Computed properties of Pd2CoNi (P-6m2)

This crystal was built from Fe2CoNi (P-6m2; itself made from Co by substitution) by replacing Fe by Pd.

How was it computed?
Structure relaxed by PBEsol in the program VASP. Also run on that structure: SCAN (VASP). Relaxed separately: the machine-learned potential SevenNet-0.

Computing times, on virtual CPUs of a shared server
Method | k-points | One run
PBEsol (VASP) | 17×17×5 | 2.8 min on 1 CPU
SCAN (VASP) | 17×17×5 | 46 min on 2 CPUs
SevenNet-0 | n/a | under 1 s on 1 CPU
One run is the wall time to compute the 4-atom cell from scratch, at fixed geometry with those k-points, plus any analysis of its bands, orbitals and charges, which differs between methods.

The plasma energy is the unscreened one, from the bands' slopes on the Fermi surface, which was sampled on a fine grid of its own, and not on the k-mesh. It is not the plasmon's energy, which is shifted by transitions between bands. Among metals that have been measured, Drude fits to optical data mostly come within 10% of such values for simple and noble metals. They are up to about 40% lower for transition metals and their compounds, and lower still for strongly correlated ones. The mean over directions is a root mean square. Bulk Pd2CoNi was computed with parallel spins. At its relaxed geometry under PBEsol, the lower of two antiparallel starts ends about 40 meV per magnetic atom higher, and no other order was tried.

Where are the atoms?
Hexagonal, P-6m2 (No. 187), with a = 2.655 Å, c = 8.350 Å
Pd 2g (0, 0, 0.252)
Co 1f (2/3, 1/3, 1/2)
Ni 1e (2/3, 1/3, 0)

What does the calculation predict?
Property | Method and value
Formation energy (eV/atom) | PBEsol gives 0.096, SevenNet-0 gives 0.092
Spin moment per atom (μB) | PBEsol gives 0.81, SCAN gives 0.89
Volume per atom (Å³) | PBEsol gives 12.74, SevenNet-0 gives 13.54
Drude plasma energy (mean over directions), in eV | PBEsol gives 5.88

It has no band gap in PBEsol, and the states at the Fermi level are mainly Ni d, Pd d and Co d.

What is known of its stability?
At 0 K, SevenNet-0 finds no imaginary vibration in a supercell of 64 atoms. In PBEsol it is unstable against its elements.